Relaxed structures: Cs2NaBiI6

Biaxial strain was applied to Cs2NaBiI6 in the (111) plane. Positive strain is tensile. The atoms and the rest of the lattice relaxed, so that the only stress is the imposed one.

Cs2NaBiI6 (Fm-3m), unstable to distortion according to a learned potential, relaxed in r2SCAN (VASP):
{"group": "Fm-3m", "cell": {"a": 12.36}, "sites": [["Bi", "4a", 0, 0, 0], ["Cs", "8c", 0.25, 0.25, 0.25], ["I", "24e", 0, 0, 0.2479], ["Na", "4b", 0, 0, 0.5]]}

Cs2NaBiI6 (Fm-3m), unstable to distortion according to a learned potential, relaxed in PBE (VASP):
{"group": "Fm-3m", "cell": {"a": 12.519}, "sites": [["Bi", "4a", 0, 0, 0], ["Cs", "8c", 0.25, 0.25, 0.25], ["I", "24e", 0, 0, 0.2466], ["Na", "4b", 0, 0, 0.5]]}

Cs2NaBiI6 (Fm-3m), -1.5% biaxial strain in the (111) plane, relaxed in r2SCAN (VASP):
{"group": "R-3m", "cell": {"a": 8.608, "c": 21.726}, "sites": [["Bi", "3a", 0, 0, 0], ["Cs", "6c", 0, 0, 0.2505], ["I", "18h", 0.0003, 0.5002, 0.7487], ["Na", "3b", 0, 0, 0.5]]}

Cs2NaBiI6 (Fm-3m), -1.5% biaxial strain in the (111) plane, relaxed in PBE (VASP):
{"group": "R-3m", "cell": {"a": 8.72, "c": 22.054}, "sites": [["Bi", "3a", 0, 0, 0], ["Cs", "6c", 0, 0, 0.2519], ["I", "18h", 0.0014, 0.5007, 0.748], ["Na", "3b", 0, 0, 0.5]]}

Cs2NaBiI6 (Fm-3m), -0.75% biaxial strain in the (111) plane, relaxed in r2SCAN (VASP):
{"group": "R-3m", "cell": {"a": 8.674, "c": 21.565}, "sites": [["Bi", "3a", 0, 0, 0], ["Cs", "6c", 0, 0, 0.2504], ["I", "18h", 0.0015, 0.5008, 0.749], ["Na", "3b", 0, 0, 0.5]]}

Cs2NaBiI6 (Fm-3m), -0.75% biaxial strain in the (111) plane, relaxed in PBE (VASP):
{"group": "R-3m", "cell": {"a": 8.786, "c": 21.86}, "sites": [["Bi", "3a", 0, 0, 0], ["Cs", "6c", 0, 0, 0.2505], ["I", "18h", 0.003, 0.5015, 0.7485], ["Na", "3b", 0, 0, 0.5]]}

Cs2NaBiI6 (Fm-3m), +0.75% biaxial strain in the (111) plane, relaxed in r2SCAN (VASP):
{"group": "R-3m", "cell": {"a": 8.805, "c": 21.261}, "sites": [["Bi", "3a", 0, 0, 0], ["Cs", "6c", 0, 0, 0.2499], ["I", "18h", 0.004, 0.502, 0.7496], ["Na", "3b", 0, 0, 0.5]]}

Cs2NaBiI6 (Fm-3m), +0.75% biaxial strain in the (111) plane, relaxed in PBE (VASP):
{"group": "R-3m", "cell": {"a": 8.919, "c": 21.514}, "sites": [["Bi", "3a", 0, 0, 0], ["Cs", "6c", 0, 0, 0.2495], ["I", "18h", 0.006, 0.503, 0.7493], ["Na", "3b", 0, 0, 0.5]]}

Cs2NaBiI6 (Fm-3m), +1.5% biaxial strain in the (111) plane, relaxed in r2SCAN (VASP):
{"group": "R-3m", "cell": {"a": 8.871, "c": 21.115}, "sites": [["Bi", "3a", 0, 0, 0], ["Cs", "6c", 0, 0, 0.2496], ["I", "18h", 0.0053, 0.5026, 0.7499], ["Na", "3b", 0, 0, 0.5]]}

Cs2NaBiI6 (Fm-3m), +1.5% biaxial strain in the (111) plane, relaxed in PBE (VASP):
{"group": "R-3m", "cell": {"a": 8.985, "c": 21.358}, "sites": [["Bi", "3a", 0, 0, 0], ["Cs", "6c", 0, 0, 0.2487], ["I", "18h", 0.0075, 0.5038, 0.7497], ["Na", "3b", 0, 0, 0.5]]}

Cs2NaBiI6 (Fm-3m), +1.5% biaxial strain in the (111) plane, other dimensions held, relaxed in r2SCAN (VASP):
{"group": "R-3m", "cell": {"a": 8.871, "c": 21.407}, "sites": [["Bi", "3a", 0, 0, 0], ["Cs", "6c", 0, 0, 0.2496], ["I", "18h", 0.0054, 0.5027, 0.7494], ["Na", "3b", 0, 0, 0.5]]}

Cs2NaBiI6 (Fm-3m), +1.5% biaxial strain in the (111) plane, other dimensions held, relaxed in PBE (VASP):
{"group": "R-3m", "cell": {"a": 8.985, "c": 21.684}, "sites": [["Bi", "3a", 0, 0, 0], ["Cs", "6c", 0, 0, 0.2492], ["I", "18h", 0.0075, 0.5037, 0.749], ["Na", "3b", 0, 0, 0.5]]}
